Relaxed structures: Sn3S5Se

Hydrostatic pressure was applied to Sn3S5Se. The atoms and the lattice relaxed at each pressure.

Sn3S5Se (P3m1), relaxed in LDA (GPAW):
{"group": "P3m1", "cell": {"a": 3.655, "c": 17.188}, "sites": [["S", "1a", 0, 0, 0.0839], ["S", "1a", 0, 0, 0.7553], ["S", "1c", "2/3", "1/3", 0.2421], ["S", "1c", "2/3", "1/3", 0.5859], ["S", "1c", "2/3", "1/3", 0.9146], ["Se", "1a", 0, 0, 0.421], ["Sn", "1b", "1/3", "2/3", 0.3272], ["Sn", "1b", "1/3", "2/3", 0.6708], ["Sn", "1b", "1/3", "2/3", 0.9993]]}

Sn3S5Se (P3m1), relaxed in r2SCAN+rVV10 (VASP):
{"group": "P3m1", "cell": {"a": 3.685, "c": 18.007}, "sites": [["S", "1a", 0, 0, 0.0799], ["S", "1a", 0, 0, 0.7512], ["S", "1c", "2/3", "1/3", 0.2465], ["S", "1c", "2/3", "1/3", 0.5895], ["S", "1c", "2/3", "1/3", 0.9183], ["Se", "1a", 0, 0, 0.4174], ["Sn", "1b", "1/3", "2/3", 0.3278], ["Sn", "1b", "1/3", "2/3", 0.6704], ["Sn", "1b", "1/3", "2/3", 0.9992]]}

Sn3S5Se (P3m1), at 0.5 GPa, relaxed in PBE+D3(BJ) (VASP):
{"group": "P3m1", "cell": {"a": 3.689, "c": 17.28}, "sites": [["S", "1a", 0, 0, 0.084], ["S", "1a", 0, 0, 0.7554], ["S", "1c", "2/3", "1/3", 0.2419], ["S", "1c", "2/3", "1/3", 0.5854], ["S", "1c", "2/3", "1/3", 0.9142], ["Se", "1a", 0, 0, 0.4218], ["Sn", "1b", "1/3", "2/3", 0.3273], ["Sn", "1b", "1/3", "2/3", 0.6706], ["Sn", "1b", "1/3", "2/3", 0.9992]]}

Sn3S5Se (P3m1), at 0.5 GPa, relaxed in r2SCAN+rVV10 (VASP):
{"group": "P3m1", "cell": {"a": 3.678, "c": 17.762}, "sites": [["S", "1a", 0, 0, 0.081], ["S", "1a", 0, 0, 0.7524], ["S", "1c", "2/3", "1/3", 0.2452], ["S", "1c", "2/3", "1/3", 0.5885], ["S", "1c", "2/3", "1/3", 0.9171], ["Se", "1a", 0, 0, 0.4185], ["Sn", "1b", "1/3", "2/3", 0.3276], ["Sn", "1b", "1/3", "2/3", 0.6706], ["Sn", "1b", "1/3", "2/3", 0.9991]]}

Sn3S5Se (P3m1), at 0.5 GPa, relaxed in LDA (CP2K):
{"group": "P3m1", "cell": {"a": 3.66, "c": 16.774}, "sites": [["S", "1a", 0, 0, 0.0856], ["S", "1a", 0, 0, 0.7585], ["S", "1c", "2/3", "1/3", 0.239], ["S", "1c", "2/3", "1/3", 0.5854], ["S", "1c", "2/3", "1/3", 0.9128], ["Se", "1a", 0, 0, 0.4213], ["Sn", "1b", "1/3", "2/3", 0.326], ["Sn", "1b", "1/3", "2/3", 0.6722], ["Sn", "1b", "1/3", "2/3", 0.9993]]}

Sn3S5Se (P3m1), at 1 GPa, relaxed in PBE+D3(BJ) (VASP):
{"group": "P3m1", "cell": {"a": 3.683, "c": 17.094}, "sites": [["S", "1a", 0, 0, 0.0849], ["S", "1a", 0, 0, 0.7564], ["S", "1c", "2/3", "1/3", 0.241], ["S", "1c", "2/3", "1/3", 0.5845], ["S", "1c", "2/3", "1/3", 0.9133], ["Se", "1a", 0, 0, 0.4228], ["Sn", "1b", "1/3", "2/3", 0.3273], ["Sn", "1b", "1/3", "2/3", 0.6706], ["Sn", "1b", "1/3", "2/3", 0.9992]]}

Sn3S5Se (P3m1), at 1 GPa, relaxed in r2SCAN+rVV10 (VASP):
{"group": "P3m1", "cell": {"a": 3.672, "c": 17.561}, "sites": [["S", "1a", 0, 0, 0.0819], ["S", "1a", 0, 0, 0.7534], ["S", "1c", "2/3", "1/3", 0.2442], ["S", "1c", "2/3", "1/3", 0.5876], ["S", "1c", "2/3", "1/3", 0.9162], ["Se", "1a", 0, 0, 0.4194], ["Sn", "1b", "1/3", "2/3", 0.3275], ["Sn", "1b", "1/3", "2/3", 0.6706], ["Sn", "1b", "1/3", "2/3", 0.9991]]}

Sn3S5Se (P3m1), at 1 GPa, relaxed in LDA (CP2K):
{"group": "P3m1", "cell": {"a": 3.656, "c": 16.609}, "sites": [["S", "1a", 0, 0, 0.0864], ["S", "1a", 0, 0, 0.7592], ["S", "1c", "2/3", "1/3", 0.2382], ["S", "1c", "2/3", "1/3", 0.5846], ["S", "1c", "2/3", "1/3", 0.9119], ["Se", "1a", 0, 0, 0.4223], ["Sn", "1b", "1/3", "2/3", 0.326], ["Sn", "1b", "1/3", "2/3", 0.6721], ["Sn", "1b", "1/3", "2/3", 0.9993]]}

Sn3S5Se (P3m1), at 1.5 GPa, relaxed in PBE+D3(BJ) (VASP):
{"group": "P3m1", "cell": {"a": 3.677, "c": 16.933}, "sites": [["S", "1a", 0, 0, 0.0857], ["S", "1a", 0, 0, 0.7572], ["S", "1c", "2/3", "1/3", 0.2401], ["S", "1c", "2/3", "1/3", 0.5838], ["S", "1c", "2/3", "1/3", 0.9125], ["Se", "1a", 0, 0, 0.4236], ["Sn", "1b", "1/3", "2/3", 0.3272], ["Sn", "1b", "1/3", "2/3", 0.6707], ["Sn", "1b", "1/3", "2/3", 0.9992]]}

Sn3S5Se (P3m1), at 1.5 GPa, relaxed in LDA (GPAW):
{"group": "P3m1", "cell": {"a": 3.64, "c": 16.64}, "sites": [["S", "1a", 0, 0, 0.0865], ["S", "1a", 0, 0, 0.7584], ["S", "1c", "2/3", "1/3", 0.2391], ["S", "1c", "2/3", "1/3", 0.5833], ["S", "1c", "2/3", "1/3", 0.9117], ["Se", "1a", 0, 0, 0.4238], ["Sn", "1b", "1/3", "2/3", 0.327], ["Sn", "1b", "1/3", "2/3", 0.671], ["Sn", "1b", "1/3", "2/3", 0.9992]]}

Sn3S5Se (P3m1), at 1.5 GPa, relaxed in r2SCAN+rVV10 (VASP):
{"group": "P3m1", "cell": {"a": 3.666, "c": 17.39}, "sites": [["S", "1a", 0, 0, 0.0827], ["S", "1a", 0, 0, 0.7542], ["S", "1c", "2/3", "1/3", 0.2433], ["S", "1c", "2/3", "1/3", 0.5869], ["S", "1c", "2/3", "1/3", 0.9154], ["Se", "1a", 0, 0, 0.4202], ["Sn", "1b", "1/3", "2/3", 0.3275], ["Sn", "1b", "1/3", "2/3", 0.6707], ["Sn", "1b", "1/3", "2/3", 0.9991]]}
